Tetragonal LaPt3P from first principles

LaPt3P was built from SrPt3P (P4mm; itself a constructed crystal) by replacing Sr by La.

The geometry is from PBEsol (our DFT code, 420 eV cutoff) under symmetry constraints. Values from the hybrid HSE06 (our DFT code) follow a separate relaxation.

Computing times, on virtual CPUs of a shared AMD EPYC server
Method | k-points | One run
PBEsol (our DFT code) | 10×10×7 | 32 s on 1 CPU
r2SCAN (our DFT code) | 10×10×7 | 36 s on 1 CPU
OFR2 (VASP) | 10×10×7 | not given
HSE06 (our DFT code) | 8×8×6 | 51 s on 4 CPUs
One run is the wall time to compute the 5-atom cell from scratch, at fixed geometry with those k-points, plus any analysis of its bands, orbitals and charges, which differs between methods.

The formation energy's elemental references include orthorhombic P. The plasma energy is the unscreened one, from the bands' slopes on the Fermi surface, which was sampled on a fine grid of its own, and not on the k-mesh. It is not the plasmon's energy, which is shifted by transitions between bands. Among metals that have been measured, Drude fits to optical data mostly come within 10% of such values for simple and noble metals. They are up to about 40% lower for transition metals and their compounds, and lower still for strongly correlated ones. The mean over directions is a root mean square. Spin-orbit coupling can matter with Pt: in tests on metals with 5d elements, it lowered the plasma energy by 5% typically and 17% at most. The resistivity is only the part that phonons cause in a perfect, ordered crystal, by the Boltzmann equation with harmonic phonons and no thermal expansion. In tests, half of 74 compounds measured 1.1 to 2 times r2SCAN's value, or 1.2 to 2.1 times PBEsol's, in part from their defects. A quarter measured more, carbides often several times as much, and a few about a third less than was computed. Spin-orbit coupling is left out, and can matter with Pt: in tests with Ta, W, Re, Ir and Pt, leaving it out put the resistivity 4 to 36% low. The mean over directions is the inverse of the mean conductivity, and is near a polycrystal's value. HSE06 tends to make a metal's bands too wide and its moments too large, so a GGA is often nearer to measurement.

data_LaPt3P
_symmetry_space_group_name_H-M 'P4mm'
_symmetry_Int_Tables_number 99
_cell_length_a 4.048
_cell_length_b 4.048
_cell_length_c 5.466
_cell_angle_alpha 90
_cell_angle_beta 90
_cell_angle_gamma 90
loop_
_atom_site_label
_atom_site_fract_x
_atom_site_fract_y
_atom_site_fract_z
P1 0.5 0.5 0.7329
La1 0 0 0.9924
Pt1 0.5 0.5 0.15
Pt2 0 0.5 0.5042

Method | Formation energy (eV/atom) | Volume per atom (Å³) | Resistivity from phonons at 300 K (mean over directions), in μΩ cm | Drude plasma energy (mean over directions), in eV
PBEsol | −1.055 | 17.91 | 37.0 | 3.73
HSE06 | −1.204 | 18.18 | n/a | n/a

It has no band gap in PBEsol. It has none in HSE06 either. Local-orbital vdW-DF2 in the program SIESTA disagrees on the volume per atom, giving 20.66 Å³.

A sample of this composition has been made, with a cell that fits P4/nmm (Chen et al., 2017).

At 0 K, PBEsol finds no imaginary vibration in a supercell of 90 atoms.